Relaxed structures: Ta2NbC2

In Ta2NbC2, every Ta atom was replaced by Ti, V or Zr. Each began in the structure of Ta2NbC2, and the atoms and the lattice relaxed within its symmetry.

Ta2NbC2 (C2/c), relaxed in PBEsol:
{"group": "C2/c", "cell": {"a": 5.411, "b": 9.282, "c": 5.412, "beta": 110.45}, "sites": [["C", "8f", 0.2478, 0.083, 0.5], ["Nb", "4e", 0, 0.4238, 0.75], ["Ta", "4e", 0, 0.075, 0.75], ["Ta", "4e", 0, 0.2509, 0.25]]}

Ta2NbC2 (C2/c), relaxed in r2SCAN+SOC:
{"group": "C2/c", "cell": {"a": 5.446, "b": 9.32, "c": 5.447, "beta": 110.64}, "sites": [["C", "8f", 0.2471, 0.0829, 0.5001], ["Nb", "4e", 0, 0.4233, 0.75], ["Ta", "4e", 0, 0.0747, 0.75], ["Ta", "4e", 0, 0.2511, 0.25]]}

Ti2NbC2 (C2/c), relaxed in PBEsol:
{"group": "C2/c", "cell": {"a": 5.308, "b": 9.171, "c": 5.319, "beta": 108.92}, "sites": [["C", "8f", 0.246, 0.0863, 0.5017], ["Nb", "4e", 0, 0.4299, 0.75], ["Ti", "4e", 0, 0.069, 0.75], ["Ti", "4e", 0, 0.2488, 0.25]]}

Ti2NbC2 (C2/c), relaxed in r2SCAN+SOC:
{"group": "C2/c", "cell": {"a": 5.343, "b": 9.268, "c": 5.355, "beta": 108.86}, "sites": [["C", "8f", 0.2462, 0.0865, 0.0016], ["Nb", "4e", 0, 0.4314, 0.25], ["Ti", "4e", 0, 0.068, 0.25], ["Ti", "4e", 0, 0.2485, 0.75]]}

V2NbC2 (C2/c), relaxed in PBEsol:
{"group": "C2/c", "cell": {"a": 5.187, "b": 8.738, "c": 5.182, "beta": 110.83}, "sites": [["C", "8f", 0.239, 0.0871, 0.5046], ["Nb", "4e", 0, 0.4164, 0.75], ["V", "4e", 0, 0.0653, 0.75], ["V", "4e", 0, 0.2515, 0.25]]}

V2NbC2 (C2/c), relaxed in r2SCAN+SOC:
{"group": "C2/c", "cell": {"a": 5.228, "b": 8.791, "c": 5.221, "beta": 111.0}, "sites": [["C", "8f", 0.2387, 0.0871, 0.504], ["Nb", "4e", 0, 0.4166, 0.75], ["V", "4e", 0, 0.0645, 0.75], ["V", "4e", 0, 0.2518, 0.25]]}

Zr2NbC2 (C2/c), relaxed in r2SCAN:
{"group": "C2/c", "cell": {"a": 5.611, "b": 9.966, "c": 5.604, "beta": 107.97}, "sites": [["C", "8f", 0.2401, 0.4179, 0.0008], ["Nb", "4e", 0, 0.4411, 0.25], ["Zr", "4e", 0, 0.0752, 0.25], ["Zr", "4e", 0, 0.2466, 0.75]]}

Zr2NbC2 (C2/c), relaxed in PBEsol:
{"group": "C2/c", "cell": {"a": 5.571, "b": 9.856, "c": 5.563, "beta": 108.07}, "sites": [["C", "8f", 0.2404, 0.418, 0.0013], ["Nb", "4e", 0, 0.4401, 0.25], ["Zr", "4e", 0, 0.0762, 0.25], ["Zr", "4e", 0, 0.2468, 0.75]]}

Zr2NbC2 (C2/c), relaxed in r2SCAN+SOC:
{"group": "C2/c", "cell": {"a": 5.611, "b": 9.966, "c": 5.604, "beta": 107.97}, "sites": [["C", "8f", 0.2401, 0.4179, 0.0008], ["Nb", "4e", 0, 0.4411, 0.25], ["Zr", "4e", 0, 0.0752, 0.25], ["Zr", "4e", 0, 0.2466, 0.75]]}

Zr2NbC2 (C2/c), held on the lattice of Ta2NbC2, relaxed in r2SCAN:
{"group": "C2/c", "cell": {"a": 5.448, "b": 9.327, "c": 5.45, "beta": 110.71}, "sites": [["C", "8f", 0.2424, 0.4217, 0.5019], ["Nb", "4e", 0, 0.4311, 0.75], ["Zr", "4e", 0, 0.0871, 0.75], ["Zr", "4e", 0, 0.247, 0.25]]}

Zr2NbC2 (C2/c), held on the lattice of Ta2NbC2, relaxed in PBEsol:
{"group": "C2/c", "cell": {"a": 5.411, "b": 9.282, "c": 5.412, "beta": 110.45}, "sites": [["C", "8f", 0.2426, 0.4216, 0.5024], ["Nb", "4e", 0, 0.4304, 0.75], ["Zr", "4e", 0, 0.087, 0.75], ["Zr", "4e", 0, 0.2473, 0.25]]}

Zr2NbC2 (C2/c), held on the lattice of Ta2NbC2, relaxed in r2SCAN+SOC:
{"group": "C2/c", "cell": {"a": 5.446, "b": 9.32, "c": 5.446, "beta": 110.64}, "sites": [["C", "8f", 0.2424, 0.4217, 0.5019], ["Nb", "4e", 0, 0.4311, 0.75], ["Zr", "4e", 0, 0.0871, 0.75], ["Zr", "4e", 0, 0.247, 0.25]]}
